Trigonal Sr3CdC4N8 from first principles

This crystal was derived from CdCN2 (R-3m) by replacing 75% of the Cd by Sr in an ordered pattern.

How was it computed?
r2SCAN: meta-GGA DFT (VASP), gave the structure
HSE06: hybrid DFT (VASP), at the r2SCAN geometry
PBEsol: plane-wave DFT (VASP), relaxed for itself

Computing times, on virtual CPUs of a shared Intel Xeon server
Method | k-points | One run
r2SCAN (VASP) | 5×5×5 | 4.3 min on 2 CPUs
PBEsol (VASP) | 5×5×5 | 4.3 min on 1 CPU
TASK (VASP) | 5×5×5 | 6.4 min on 1 CPU
DD-r2SCANH (VASP) | 3×3×3 | 5.7 min on 8 CPUs
HSE06 (VASP) | 3×3×3 | 6.9 min on 8 CPUs
One run is the wall time to compute the 16-atom cell from scratch, at fixed geometry with those k-points, plus any analysis of its bands, orbitals and charges, which differs between methods. One run of DD-r2SCANH (VASP) leaves out the run for its permittivity.

The formation energy's elemental references include diamond-cubic C.

What does the calculation predict?
Property | Method and value
Band gap (eV) | r2SCAN gives 3.35, HSE06 gives 4.16, PBEsol gives 2.82
Formation energy (eV/atom) | r2SCAN gives −0.779, PBEsol gives −0.656
Volume per atom (Å³) | r2SCAN gives 16.13, PBEsol gives 15.85
Mean static permittivity | PBEsol gives 9.9
Bulk modulus (GPa) | PBEsol gives 68
Harmonic-mean electron mass (m_e) | PBEsol gives 0.584

In r2SCAN the gap is nearly direct in this ordered cell; the valence edge is mainly N p; the conduction edge is mainly N s and Cd s. The hybrid DD-r2SCANH in the program VASP disagrees on the band gap, giving 5.32 eV.

What is known of its stability?
At 0 K, r2SCAN finds no imaginary vibration at the zone centre. Its r2SCAN energy of mixing from CdCN2 and SrCN2 in the R-3m structure is +19 meV/atom.

Where are the atoms?
{"space_group": "R-3m (No. 166, hexagonal axes)", "abc_angstrom": [7.733, 7.733, 14.95], "angles": [90, 90, 120], "sites": [["C", "9d", 0, 0.5, 0.5], ["C", "3b", 0, 0, 0.5], ["N", "18h", 0.3139, 0.1569, 0.0846], ["N", "6c", 0, 0, 0.4179], ["Sr", "9e", 0, 0.5, 0], ["Cd", "3a", 0, 0, 0]]}